Relaxed structures: Ti5ZnGa2

In Ti5ZnGa2, every Ga atom was replaced by Ge, Sn or Tl. Each began in the structure of Ti5ZnGa2, and the atoms and the lattice relaxed within its symmetry.

Ti5ZnGa2 (I4/mmm), relaxed in PBEsol (VASP):
{"group": "I4/mmm", "cell": {"a": 3.969, "c": 15.615}, "sites": [["Ga", "4e", 0, 0, 0.2498], ["Ti", "2a", 0, 0, 0], ["Ti", "8g", 0, 0.5, 0.1275], ["Zn", "2b", 0, 0, 0.5]]}

Ti5ZnGe2 (I4/mmm), relaxed in PBEsol (VASP):
{"group": "I4/mmm", "cell": {"a": 3.942, "c": 15.848}, "sites": [["Ge", "4e", 0, 0, 0.2487], ["Ti", "2a", 0, 0, 0], ["Ti", "8g", 0, 0.5, 0.1274], ["Zn", "2b", 0, 0, 0.5]]}

Ti5ZnSn2 (I4/mmm), relaxed in r2SCAN (VASP):
{"group": "I4/mmm", "cell": {"a": 4.145, "c": 16.511}, "sites": [["Sn", "4e", 0, 0, 0.2488], ["Ti", "2a", 0, 0, 0], ["Ti", "8g", 0, 0.5, 0.1173], ["Zn", "2b", 0, 0, 0.5]]}

Ti5ZnSn2 (I4/mmm), relaxed in PBEsol (VASP):
{"group": "I4/mmm", "cell": {"a": 4.114, "c": 16.234}, "sites": [["Sn", "4e", 0, 0, 0.2486], ["Ti", "2a", 0, 0, 0], ["Ti", "8g", 0, 0.5, 0.1168], ["Zn", "2b", 0, 0, 0.5]]}

Ti5ZnTl2 (I4/mmm), relaxed in PBEsol (VASP):
{"group": "I4/mmm", "cell": {"a": 4.09, "c": 16.717}, "sites": [["Ti", "2a", 0, 0, 0], ["Ti", "8g", 0, 0.5, 0.1147], ["Tl", "4e", 0, 0, 0.2498], ["Zn", "2b", 0, 0, 0.5]]}

Ti5ZnSn2 (I4/mmm), held on the lattice of Ti5ZnGa2, relaxed in r2SCAN (VASP):
{"group": "I4/mmm", "cell": {"a": 4.002, "c": 15.823}, "sites": [["Sn", "4e", 0, 0, 0.2489], ["Ti", "2a", 0, 0, 0], ["Ti", "8g", 0, 0.5, 0.117], ["Zn", "2b", 0, 0, 0.5]]}

Ti5ZnSn2 (I4/mmm), held on the lattice of Ti5ZnGa2, relaxed in PBEsol (VASP):
{"group": "I4/mmm", "cell": {"a": 3.969, "c": 15.614}, "sites": [["Sn", "4e", 0, 0, 0.2489], ["Ti", "2a", 0, 0, 0], ["Ti", "8g", 0, 0.5, 0.1165], ["Zn", "2b", 0, 0, 0.5]]}
